Relaxed structures: HfO2

In HfO2, a fraction x of the Hf atoms was replaced by Zr. Every composition used one cell of 12 atoms with 4 of these sites, and the atoms and the lattice relaxed.

Hf3ZrO8 (P1), relaxed in PBEsol (VASP):
12
Lattice="5.2177 -0.0001 -0.0047 -0.0001 5.0124 -0.0081 -0.0045 -0.0082 5.0342" pbc="T T T"
Zr 0.162 1.328 1.219
Hf 2.777 3.663 1.208
O 1.933 0.353 1.911
O 4.529 4.631 1.91
O 3.817 2.305 2.471
O 1.223 2.709 2.468
Hf 2.431 1.336 3.732
Hf 5.036 3.659 3.727
O 0.694 0.35 4.407
O 3.308 4.662 4.435
O 3.98 2.309 4.977
O 1.383 2.708 4.975

HfZr3O8 (P1), relaxed in PBEsol (VASP):
12
Lattice="5.2444 0.0001 0.0041 0.0001 5.0404 0.008 0.004 0.008 5.0606" pbc="T T T"
Hf 0.176 1.361 1.226
Zr 2.793 3.701 1.238
O 1.911 0.362 1.929
O 4.546 4.707 1.93
O 3.859 2.324 2.478
O 1.222 2.714 2.483
Zr 2.462 1.355 3.761
Zr 5.088 3.704 3.765
O 0.692 0.364 4.481
O 3.309 4.674 4.451
O 4.037 2.321 5.02
O 1.403 2.715 5.023
